Relaxed structures: Ag12Ga3Sn

In Ag12Ga3Sn, one Ga atom in 6 (site 2 of 2) was replaced by Li, Si or Pb. All runs used one cell of 32 atoms, in which the atoms and the lattice relaxed.

Ag12Ga3Sn (P4/mmm), relaxed in HSE12s (doubtful: the k-mesh, or the interpolation on it, may be too coarse):
{"group": "P4/mmm", "cell": {"a": 4.154, "c": 16.584}, "sites": [["Ag", "1a", 0, 0, 0], ["Ag", "1b", 0, 0, 0.5], ["Ag", "2g", 0, 0, 0.2453], ["Ag", "4i", 0, 0.5, 0.1226], ["Ag", "4i", 0, 0.5, 0.368], ["Ga", "1c", 0.5, 0.5, 0], ["Ga", "2h", 0.5, 0.5, 0.2457], ["Sn", "1d", 0.5, 0.5, 0.5]]}

Li substituting for Ga (site 2 of 2) in Ag12Ga3Sn (P4/mmm), 1 in 6, relaxed in r2SCAN (doubtful: the k-mesh, or the interpolation on it, may be too coarse):
{"group": "I4mm", "cell": {"a": 5.833, "c": 32.684}, "sites": [["Ag", "4b", 0, 0.5, 0.1224], ["Ag", "4b", 0, 0.5, 0.2503], ["Ag", "4b", 0, 0.5, 0.3777], ["Ag", "4b", 0, 0.5, 0.4999], ["Ag", "8c", 0.2487, 0.2487, 0.9389], ["Ag", "8c", 0.2491, 0.2491, 0.5613], ["Ag", "8c", 0.2491, 0.2491, 0.3164], ["Ag", "8c", 0.2492, 0.2492, 0.6833], ["Ga", "2a", 0, 0, 0.0028], ["Ga", "2a", 0, 0, 0.3776], ["Ga", "2a", 0, 0, 0.4982], ["Ga", "2a", 0, 0, 0.6226], ["Ga", "2a", 0, 0, 0.8768], ["Li", "2a", 0, 0, 0.1226], ["Sn", "2a", 0, 0, 0.2481], ["Sn", "2a", 0, 0, 0.7512]]}

Li substituting for Ga (site 2 of 2) in Ag12Ga3Sn (P4/mmm), 1 in 6, relaxed in PBEsol (doubtful: the k-mesh, or the interpolation on it, may be too coarse):
{"group": "I4mm", "cell": {"a": 5.748, "c": 32.523}, "sites": [["Ag", "4b", 0, 0.5, 0.1224], ["Ag", "4b", 0, 0.5, 0.2503], ["Ag", "4b", 0, 0.5, 0.3776], ["Ag", "4b", 0, 0.5, 0.4999], ["Ag", "8c", 0.2491, 0.2491, 0.9389], ["Ag", "8c", 0.2494, 0.2494, 0.3163], ["Ag", "8c", 0.2494, 0.2494, 0.5613], ["Ag", "8c", 0.2495, 0.2495, 0.6835], ["Ga", "2a", 0, 0, 0.0021], ["Ga", "2a", 0, 0, 0.3774], ["Ga", "2a", 0, 0, 0.4989], ["Ga", "2a", 0, 0, 0.6226], ["Ga", "2a", 0, 0, 0.877], ["Li", "2a", 0, 0, 0.1227], ["Sn", "2a", 0, 0, 0.2486], ["Sn", "2a", 0, 0, 0.7507]]}

Li substituting for Ga (site 2 of 2) in Ag12Ga3Sn (P4/mmm), 1 in 6, relaxed in HSE12s (doubtful: the k-mesh, or the interpolation on it, may be too coarse):
{"group": "I4mm", "cell": {"a": 5.891, "c": 32.936}, "sites": [["Ag", "4b", 0, 0.5, 0.1227], ["Ag", "4b", 0, 0.5, 0.2503], ["Ag", "4b", 0, 0.5, 0.3773], ["Ag", "4b", 0, 0.5, 0.4998], ["Ag", "8c", 0.2485, 0.2485, 0.9386], ["Ag", "8c", 0.2487, 0.2487, 0.684], ["Ag", "8c", 0.2488, 0.2488, 0.3159], ["Ag", "8c", 0.2488, 0.2488, 0.5614], ["Ga", "2a", 0, 0, 0.0028], ["Ga", "2a", 0, 0, 0.3773], ["Ga", "2a", 0, 0, 0.498], ["Ga", "2a", 0, 0, 0.6229], ["Ga", "2a", 0, 0, 0.8761], ["Li", "2a", 0, 0, 0.1231], ["Sn", "2a", 0, 0, 0.2482], ["Sn", "2a", 0, 0, 0.7516]]}

Li substituting for Ga (site 2 of 2) in Ag12Ga3Sn (P4/mmm), 1 in 6, relaxed in HSE06 (doubtful: the k-mesh, or the interpolation on it, may be too coarse):
{"group": "I4mm", "cell": {"a": 5.876, "c": 32.855}, "sites": [["Ag", "4b", 0, 0.5, 0.1227], ["Ag", "4b", 0, 0.5, 0.2503], ["Ag", "4b", 0, 0.5, 0.3773], ["Ag", "4b", 0, 0.5, 0.4998], ["Ag", "8c", 0.2486, 0.2486, 0.9387], ["Ag", "8c", 0.2488, 0.2488, 0.6839], ["Ag", "8c", 0.2488, 0.2488, 0.316], ["Ag", "8c", 0.249, 0.249, 0.5614], ["Ga", "2a", 0, 0, 0.0028], ["Ga", "2a", 0, 0, 0.3774], ["Ga", "2a", 0, 0, 0.4981], ["Ga", "2a", 0, 0, 0.6229], ["Ga", "2a", 0, 0, 0.8762], ["Li", "2a", 0, 0, 0.123], ["Sn", "2a", 0, 0, 0.2482], ["Sn", "2a", 0, 0, 0.7514]]}

Si substituting for Ga (site 2 of 2) in Ag12Ga3Sn (P4/mmm), 1 in 6, relaxed in r2SCAN (doubtful: the k-mesh, or the interpolation on it, may be too coarse):
{"group": "I4mm", "cell": {"a": 5.829, "c": 32.787}, "sites": [["Ag", "4b", 0, 0.5, 0.0004], ["Ag", "4b", 0, 0.5, 0.1221], ["Ag", "4b", 0, 0.5, 0.2495], ["Ag", "4b", 0, 0.5, 0.378], ["Ag", "8c", 0.2484, 0.2484, 0.1827], ["Ag", "8c", 0.2487, 0.2487, 0.0615], ["Ag", "8c", 0.2495, 0.2495, 0.8166], ["Ag", "8c", 0.2498, 0.2498, 0.4391], ["Ga", "2a", 0, 0, 0.3774], ["Ga", "2a", 0, 0, 0.5012], ["Ga", "2a", 0, 0, 0.6223], ["Ga", "2a", 0, 0, 0.8777], ["Ga", "2a", 0, 0, 0.9996], ["Si", "2a", 0, 0, 0.1226], ["Sn", "2a", 0, 0, 0.2508], ["Sn", "2a", 0, 0, 0.7487]]}

Si substituting for Ga (site 2 of 2) in Ag12Ga3Sn (P4/mmm), 1 in 6, relaxed in PBEsol (doubtful: the k-mesh, or the interpolation on it, may be too coarse):
{"group": "I4mm", "cell": {"a": 5.764, "c": 32.411}, "sites": [["Ag", "4b", 0, 0.5, 0.0004], ["Ag", "4b", 0, 0.5, 0.1222], ["Ag", "4b", 0, 0.5, 0.2495], ["Ag", "4b", 0, 0.5, 0.3778], ["Ag", "8c", 0.2485, 0.2485, 0.1829], ["Ag", "8c", 0.2486, 0.2486, 0.0616], ["Ag", "8c", 0.2496, 0.2496, 0.8163], ["Ag", "8c", 0.2498, 0.2498, 0.4391], ["Ga", "2a", 0, 0, 0.3774], ["Ga", "2a", 0, 0, 0.501], ["Ga", "2a", 0, 0, 0.6224], ["Ga", "2a", 0, 0, 0.8775], ["Ga", "2a", 0, 0, 0.9999], ["Si", "2a", 0, 0, 0.1228], ["Sn", "2a", 0, 0, 0.2504], ["Sn", "2a", 0, 0, 0.7489]]}

Si substituting for Ga (site 2 of 2) in Ag12Ga3Sn (P4/mmm), 1 in 6, relaxed in HSE12s (doubtful: the k-mesh, or the interpolation on it, may be too coarse):
{"group": "I4mm", "cell": {"a": 5.885, "c": 33.004}, "sites": [["Ag", "4b", 0, 0.5, 0.0004], ["Ag", "4b", 0, 0.5, 0.1223], ["Ag", "4b", 0, 0.5, 0.2494], ["Ag", "4b", 0, 0.5, 0.3777], ["Ag", "8c", 0.2479, 0.2479, 0.1831], ["Ag", "8c", 0.2483, 0.2483, 0.0618], ["Ag", "8c", 0.2493, 0.2493, 0.8161], ["Ag", "8c", 0.2497, 0.2497, 0.439], ["Ga", "2a", 0, 0, 0.3771], ["Ga", "2a", 0, 0, 0.5016], ["Ga", "2a", 0, 0, 0.6226], ["Ga", "2a", 0, 0, 0.8774], ["Ga", "2a", 0, 0, 0.9997], ["Si", "2a", 0, 0, 0.1227], ["Sn", "2a", 0, 0, 0.2509], ["Sn", "2a", 0, 0, 0.7484]]}

Si substituting for Ga (site 2 of 2) in Ag12Ga3Sn (P4/mmm), 1 in 6, relaxed in HSE06 (doubtful: the k-mesh, or the interpolation on it, may be too coarse):
{"group": "I4mm", "cell": {"a": 5.869, "c": 32.945}, "sites": [["Ag", "4b", 0, 0.5, 0.0005], ["Ag", "4b", 0, 0.5, 0.1223], ["Ag", "4b", 0, 0.5, 0.2494], ["Ag", "4b", 0, 0.5, 0.3777], ["Ag", "8c", 0.2479, 0.2479, 0.183], ["Ag", "8c", 0.2483, 0.2483, 0.0618], ["Ag", "8c", 0.2494, 0.2494, 0.8161], ["Ag", "8c", 0.2498, 0.2498, 0.4391], ["Ga", "2a", 0, 0, 0.3772], ["Ga", "2a", 0, 0, 0.5015], ["Ga", "2a", 0, 0, 0.6226], ["Ga", "2a", 0, 0, 0.8774], ["Ga", "2a", 0, 0, 0.9997], ["Si", "2a", 0, 0, 0.1227], ["Sn", "2a", 0, 0, 0.2509], ["Sn", "2a", 0, 0, 0.7484]]}

Pb substituting for Ga (site 2 of 2) in Ag12Ga3Sn (P4/mmm), 1 in 6, relaxed in r2SCAN (doubtful: the k-mesh, or the interpolation on it, may be too coarse):
{"group": "I4mm", "cell": {"a": 6.11, "c": 30.596}, "sites": [["Ag", "4b", 0, 0.5, 0.1215], ["Ag", "4b", 0, 0.5, 0.2529], ["Ag", "4b", 0, 0.5, 0.3784], ["Ag", "4b", 0, 0.5, 0.4972], ["Ag", "8c", 0.2391, 0.2391, 0.5569], ["Ag", "8c", 0.2394, 0.2394, 0.6865], ["Ag", "8c", 0.2479, 0.2479, 0.3186], ["Ag", "8c", 0.2482, 0.2482, 0.9379], ["Ga", "2a", 0, 0, 0.0006], ["Ga", "2a", 0, 0, 0.378], ["Ga", "2a", 0, 0, 0.4948], ["Ga", "2a", 0, 0, 0.622], ["Ga", "2a", 0, 0, 0.8782], ["Pb", "2a", 0, 0, 0.1218], ["Sn", "2a", 0, 0, 0.2501], ["Sn", "2a", 0, 0, 0.7547]]}

Pb substituting for Ga (site 2 of 2) in Ag12Ga3Sn (P4/mmm), 1 in 6, relaxed in PBEsol (doubtful: the k-mesh, or the interpolation on it, may be too coarse):
{"group": "I4mm", "cell": {"a": 6.006, "c": 30.585}, "sites": [["Ag", "4b", 0, 0.5, 0.1216], ["Ag", "4b", 0, 0.5, 0.2527], ["Ag", "4b", 0, 0.5, 0.3783], ["Ag", "4b", 0, 0.5, 0.4974], ["Ag", "8c", 0.2404, 0.2404, 0.5572], ["Ag", "8c", 0.2405, 0.2405, 0.6866], ["Ag", "8c", 0.2486, 0.2486, 0.3182], ["Ag", "8c", 0.2488, 0.2488, 0.9379], ["Ga", "2a", 0, 0, 0.0003], ["Ga", "2a", 0, 0, 0.3777], ["Ga", "2a", 0, 0, 0.4957], ["Ga", "2a", 0, 0, 0.6221], ["Ga", "2a", 0, 0, 0.878], ["Pb", "2a", 0, 0, 0.1221], ["Sn", "2a", 0, 0, 0.2502], ["Sn", "2a", 0, 0, 0.7541]]}

Pb substituting for Ga (site 2 of 2) in Ag12Ga3Sn (P4/mmm), 1 in 6, relaxed in HSE12s (doubtful: it relaxed to a cell whose proportions differ from the given one's by over 8%):
{"group": "I4mm", "cell": {"a": 6.381, "c": 28.781}, "sites": [["Ag", "4b", 0, 0.5, 0.1211], ["Ag", "4b", 0, 0.5, 0.2529], ["Ag", "4b", 0, 0.5, 0.3786], ["Ag", "4b", 0, 0.5, 0.4974], ["Ag", "8c", 0.2363, 0.2363, 0.5567], ["Ag", "8c", 0.237, 0.237, 0.6863], ["Ag", "8c", 0.2454, 0.2454, 0.319], ["Ag", "8c", 0.2462, 0.2462, 0.9379], ["Ga", "2a", 0, 0, 0.0007], ["Ga", "2a", 0, 0, 0.3798], ["Ga", "2a", 0, 0, 0.4931], ["Ga", "2a", 0, 0, 0.6214], ["Ga", "2a", 0, 0, 0.8783], ["Pb", "2a", 0, 0, 0.1212], ["Sn", "2a", 0, 0, 0.2495], ["Sn", "2a", 0, 0, 0.7564]]}

Pb substituting for Ga (site 2 of 2) in Ag12Ga3Sn (P4/mmm), 1 in 6, relaxed in HSE06 (doubtful: it relaxed to a cell whose proportions differ from the given one's by over 8%):
{"group": "I4mm", "cell": {"a": 6.349, "c": 28.86}, "sites": [["Ag", "4b", 0, 0.5, 0.121], ["Ag", "4b", 0, 0.5, 0.2528], ["Ag", "4b", 0, 0.5, 0.3787], ["Ag", "4b", 0, 0.5, 0.4974], ["Ag", "8c", 0.2362, 0.2362, 0.5567], ["Ag", "8c", 0.2368, 0.2368, 0.6863], ["Ag", "8c", 0.2457, 0.2457, 0.3189], ["Ag", "8c", 0.2464, 0.2464, 0.9379], ["Ga", "2a", 0, 0, 0.0009], ["Ga", "2a", 0, 0, 0.3796], ["Ga", "2a", 0, 0, 0.4932], ["Ga", "2a", 0, 0, 0.6214], ["Ga", "2a", 0, 0, 0.8785], ["Pb", "2a", 0, 0, 0.1213], ["Sn", "2a", 0, 0, 0.2493], ["Sn", "2a", 0, 0, 0.7563]]}
